Relaxed structures: CdS

A uniaxial stress strained CdS along [1-100]. Positive strain is tensile. The atoms and the rest of the lattice relaxed, so that the only stress is the imposed one.

CdS (P63mc), +0.5% uniaxial strain along [1-100], relaxed in r2SCAN (VASP):
{"group": "Cmc2_1", "cell": {"a": 4.157, "b": 7.255, "c": 6.764}, "sites": [["Cd", "4a", 0, 0.3333, 0.5012], ["S", "4a", 0, 0.3345, 0.1238]]}

CdS (P63mc), +0.5% uniaxial strain along [1-100], relaxed in rSCAN (VASP):
{"group": "Cmc2_1", "cell": {"a": 4.155, "b": 7.251, "c": 6.763}, "sites": [["Cd", "4a", 0, 0.3333, 0.5012], ["S", "4a", 0, 0.3345, 0.1238]]}

CdS (P63mc), +1% uniaxial strain along [1-100], relaxed in r2SCAN (VASP):
{"group": "Cmc2_1", "cell": {"a": 4.148, "b": 7.291, "c": 6.756}, "sites": [["Cd", "4a", 0, 0.3333, 0.5015], ["S", "4a", 0, 0.3356, 0.1235]]}

CdS (P63mc), +1% uniaxial strain along [1-100], relaxed in rSCAN (VASP):
{"group": "Cmc2_1", "cell": {"a": 4.146, "b": 7.287, "c": 6.754}, "sites": [["Cd", "4a", 0, 0.3333, 0.5015], ["S", "4a", 0, 0.3356, 0.1235]]}

CdS (P63mc), +1.5% uniaxial strain along [1-100], relaxed in r2SCAN (VASP):
{"group": "Cmc2_1", "cell": {"a": 4.138, "b": 7.327, "c": 6.747}, "sites": [["Cd", "4a", 0, 0.3333, 0.5018], ["S", "4a", 0, 0.3366, 0.1232]]}

CdS (P63mc), +1.5% uniaxial strain along [1-100], relaxed in PBEsol (Quantum ESPRESSO):
{"group": "Cmc2_1", "cell": {"a": 4.102, "b": 7.262, "c": 6.695}, "sites": [["Cd", "4a", 0, 0.3333, 0.5017], ["S", "4a", 0, 0.3366, 0.1233]]}

CdS (P63mc), +1.5% uniaxial strain along [1-100], relaxed in rSCAN (VASP):
{"group": "Cmc2_1", "cell": {"a": 4.136, "b": 7.323, "c": 6.745}, "sites": [["Cd", "4a", 0, 0.3333, 0.5018], ["S", "4a", 0, 0.3366, 0.1232]]}

CdS (P63mc), +1.5% uniaxial strain along [1-100], other dimensions held, relaxed in r2SCAN (VASP):
{"group": "Cmc2_1", "cell": {"a": 4.168, "b": 7.327, "c": 6.774}, "sites": [["Cd", "4a", 0, 0.3335, 0.5018], ["S", "4a", 0, 0.3354, 0.1232]]}

CdS (P63mc), +1.5% uniaxial strain along [1-100], other dimensions held, relaxed in PBEsol (Quantum ESPRESSO):
{"group": "Cmc2_1", "cell": {"a": 4.131, "b": 7.262, "c": 6.721}, "sites": [["Cd", "4a", 0, 0.3333, 0.5016], ["S", "4a", 0, 0.3356, 0.1234]]}

CdS (P63mc), +1.5% uniaxial strain along [1-100], other dimensions held, relaxed in rSCAN (VASP):
{"group": "Cmc2_1", "cell": {"a": 4.165, "b": 7.323, "c": 6.771}, "sites": [["Cd", "4a", 0, 0.3333, 0.5018], ["S", "4a", 0, 0.3355, 0.1232]]}
